Relaxed structures: La2Cu2S5

In La2Cu2S5, every La atom was replaced by Sc, Y, Gd or Lu. Each began in the structure of La2Cu2S5, and the atoms and the lattice relaxed within its symmetry.

La2Cu2S5 (P42/m), relaxed in PBEsol:
{"group": "P4_2/m", "cell": {"a": 7.683, "c": 6.494}, "sites": [["Cu", "4j", 0.3176, 0.4092, 0.5], ["La", "4j", 0.1152, 0.2714, 0], ["S", "2e", 0, 0, 0.25], ["S", "8k", 0.2079, 0.5859, 0.2397]]}

La2Cu2S5 (P42/m), relaxed in HSEsol:
{"group": "P4_2/m", "cell": {"a": 7.725, "c": 6.484}, "sites": [["Cu", "4j", 0.3136, 0.4086, 0.5], ["La", "4j", 0.114, 0.2713, 0], ["S", "2e", 0, 0, 0.25], ["S", "8k", 0.2081, 0.5878, 0.2389]]}

Sc2Cu2S5 (P42/m), unstable to distortion according to a learned potential, relaxed in r2SCAN:
{"group": "P4_2/m", "cell": {"a": 7.301, "c": 6.259}, "sites": [["Cu", "4j", 0.2954, 0.4106, 0.5], ["S", "2e", 0, 0, 0.25], ["S", "8k", 0.1968, 0.6112, 0.2419], ["Sc", "4j", 0.1101, 0.2586, 0]]}

Sc2Cu2S5 (P42/m), unstable to distortion according to a learned potential, relaxed in HSEsol:
{"group": "P4_2/m", "cell": {"a": 7.229, "c": 6.18}, "sites": [["Cu", "4j", 0.2907, 0.409, 0.5], ["S", "2e", 0, 0, 0.25], ["S", "8k", 0.194, 0.6108, 0.2404], ["Sc", "4j", 0.11, 0.2602, 0]]}

Sc2Cu2S5 (P42/m), unstable to distortion according to a learned potential, relaxed in HSE06:
{"group": "P4_2/m", "cell": {"a": 7.342, "c": 6.218}, "sites": [["Cu", "4j", 0.2896, 0.4105, 0.5], ["S", "2e", 0, 0, 0.25], ["S", "8k", 0.1956, 0.616, 0.2421], ["Sc", "4j", 0.1066, 0.2566, 0]]}

Y2Cu2S5 (P42/m), relaxed in r2SCAN:
{"group": "P4_2/m", "cell": {"a": 7.496, "c": 6.456}, "sites": [["Cu", "4j", 0.3085, 0.4072, 0.5], ["S", "2e", 0, 0, 0.25], ["S", "8k", 0.2012, 0.5912, 0.2391], ["Y", "4j", 0.1171, 0.2677, 0]]}

Y2Cu2S5 (P42/m), relaxed in HSEsol:
{"group": "P4_2/m", "cell": {"a": 7.417, "c": 6.385}, "sites": [["Cu", "4j", 0.304, 0.4068, 0.5], ["S", "2e", 0, 0, 0.25], ["S", "8k", 0.1994, 0.592, 0.2373], ["Y", "4j", 0.1166, 0.2685, 0]]}

Y2Cu2S5 (P42/m), relaxed in HSE06:
{"group": "P4_2/m", "cell": {"a": 7.501, "c": 6.436}, "sites": [["Cu", "4j", 0.3031, 0.4068, 0.5], ["S", "2e", 0, 0, 0.25], ["S", "8k", 0.1995, 0.5934, 0.2375], ["Y", "4j", 0.116, 0.2676, 0]]}

Gd2Cu2S5 (P42/m), spin-polarized, relaxed in r2SCAN:
{"group": "P4_2/m", "cell": {"a": 7.55, "c": 6.471}, "sites": [["Cu", "4j", 0.3102, 0.4071, 0.5], ["Gd", "4j", 0.1168, 0.2687, 0], ["S", "2e", 0, 0, 0.25], ["S", "8k", 0.2025, 0.5904, 0.2397]]}

Gd2Cu2S5 (P42/m), spin-polarized, relaxed in HSEsol:
{"group": "P4_2/m", "cell": {"a": 7.487, "c": 6.426}, "sites": [["Cu", "4j", 0.311, 0.408, 0.5], ["Gd", "4j", 0.1156, 0.2691, 0], ["S", "2e", 0, 0, 0.25], ["S", "8k", 0.2025, 0.5921, 0.2394]]}

Gd2Cu2S5 (P42/m), spin-polarized, relaxed in HSE06:
{"group": "P4_2/m", "cell": {"a": 7.58, "c": 6.505}, "sites": [["Cu", "4j", 0.3131, 0.4085, 0.5], ["Gd", "4j", 0.1141, 0.2683, 0], ["S", "2e", 0, 0, 0.25], ["S", "8k", 0.2032, 0.5945, 0.2405]]}

Lu2Cu2S5 (P42/m), unstable to distortion according to a learned potential, relaxed in r2SCAN:
{"group": "P4_2/m", "cell": {"a": 7.391, "c": 6.402}, "sites": [["Cu", "4j", 0.304, 0.4073, 0.5], ["Lu", "4j", 0.1165, 0.2665, 0], ["S", "2e", 0, 0, 0.25], ["S", "8k", 0.1983, 0.5953, 0.2388]]}

Lu2Cu2S5 (P42/m), unstable to distortion according to a learned potential, relaxed in HSEsol:
{"group": "P4_2/m", "cell": {"a": 7.335, "c": 6.348}, "sites": [["Cu", "4j", 0.3006, 0.4068, 0.5], ["Lu", "4j", 0.1169, 0.2672, 0], ["S", "2e", 0, 0, 0.25], ["S", "8k", 0.1971, 0.5947, 0.237]]}

Lu2Cu2S5 (P42/m), unstable to distortion according to a learned potential, relaxed in HSE06:
{"group": "P4_2/m", "cell": {"a": 7.425, "c": 6.398}, "sites": [["Cu", "4j", 0.2999, 0.4069, 0.5], ["Lu", "4j", 0.1156, 0.2663, 0], ["S", "2e", 0, 0, 0.25], ["S", "8k", 0.1975, 0.5965, 0.2374]]}

Lu2Cu2S5 (P42/m), held on the lattice of La2Cu2S5, relaxed in PBEsol:
{"group": "P4_2/m", "cell": {"a": 7.683, "c": 6.494}, "sites": [["Cu", "4j", 0.3088, 0.4142, 0.5], ["Lu", "4j", 0.1198, 0.2585, 0], ["S", "2e", 0, 0, 0.25], ["S", "8k", 0.2069, 0.6018, 0.2391]]}

Lu2Cu2S5 (P42/m), held on the lattice of La2Cu2S5, relaxed in r2SCAN:
{"group": "P4_2/m", "cell": {"a": 7.803, "c": 6.569}, "sites": [["Cu", "4j", 0.3053, 0.4164, 0.5], ["Lu", "4j", 0.1136, 0.2539, 0], ["S", "2e", 0, 0, 0.25], ["S", "8k", 0.21, 0.6109, 0.242]]}

Lu2Cu2S5 (P42/m), held on the lattice of La2Cu2S5, relaxed in HSEsol:
{"group": "P4_2/m", "cell": {"a": 7.723, "c": 6.486}, "sites": [["Cu", "4j", 0.3023, 0.4147, 0.5], ["Lu", "4j", 0.1117, 0.2576, 0], ["S", "2e", 0, 0, 0.25], ["S", "8k", 0.2073, 0.6086, 0.2397]]}

Lu2Cu2S5 (P42/m), held on the lattice of La2Cu2S5, relaxed in HSE06:
{"group": "P4_2/m", "cell": {"a": 7.808, "c": 6.546}, "sites": [["Cu", "4j", 0.2999, 0.4163, 0.5], ["Lu", "4j", 0.108, 0.2548, 0], ["S", "2e", 0, 0, 0.25], ["S", "8k", 0.2085, 0.6142, 0.2409]]}
